Relaxed structures: TaSiC2

In TaSiC2, one C atom in 16 (next to 1 Si and 3 Ta) was replaced by N or As. All runs used one cell of 32 atoms, in which the atoms and the lattice relaxed.

N substituting for C (next to 1 Si and 3 Ta) in TaSiC2 (P63mc), 1 in 16, relaxed in PBE (VASP):
{"group": "P3m1", "cell": {"a": 6.406, "c": 11.132}, "sites": [["C", "1a", 0, 0, 0.013], ["C", "1b", "1/3", "2/3", 0.7372], ["C", "1c", "2/3", "1/3", 0.2386], ["C", "3d", 0.0012, 0.5006, 0.0138], ["C", "3d", 0.0082, 0.5041, 0.5087], ["C", "3d", 0.1684, 0.3368, 0.2384], ["C", "3d", 0.3359, 0.168, 0.7377], ["N", "1a", 0, 0, 0.5354], ["Si", "1a", 0, 0, 0.2003], ["Si", "1a", 0, 0, 0.6971], ["Si", "3d", 0.0017, 0.5008, 0.6854], ["Si", "3d", 0.0021, 0.501, 0.1878], ["Ta", "1b", "1/3", "2/3", 0.933], ["Ta", "1c", "2/3", "1/3", 0.4319], ["Ta", "3d", 0.1552, 0.3105, 0.4344], ["Ta", "3d", 0.3331, 0.1666, 0.9342]]}

As substituting for C (next to 1 Si and 3 Ta) in TaSiC2 (P63mc), 1 in 16, relaxed in PBE (VASP):
{"group": "P3m1", "cell": {"a": 6.435, "c": 11.423}, "sites": [["As", "1a", 0, 0, 0.5401], ["C", "1a", 0, 0, 0.0314], ["C", "1b", "1/3", "2/3", 0.7364], ["C", "1c", "2/3", "1/3", 0.2337], ["C", "3d", 0.1694, 0.3388, 0.2322], ["C", "3d", 0.3458, 0.1729, 0.7422], ["C", "3d", 0.5003, 0.0006, 0.0088], ["C", "3d", 0.5031, 0.0063, 0.5126], ["Si", "1a", 0, 0, 0.1938], ["Si", "1a", 0, 0, 0.7554], ["Si", "3d", 0.5005, 0.0011, 0.6858], ["Si", "3d", 0.5011, 0.0021, 0.1815], ["Ta", "1b", "1/3", "2/3", 0.9295], ["Ta", "1c", "2/3", "1/3", 0.4319], ["Ta", "3d", 0.1814, 0.3627, 0.4196], ["Ta", "3d", 0.3178, 0.1589, 0.936]]}
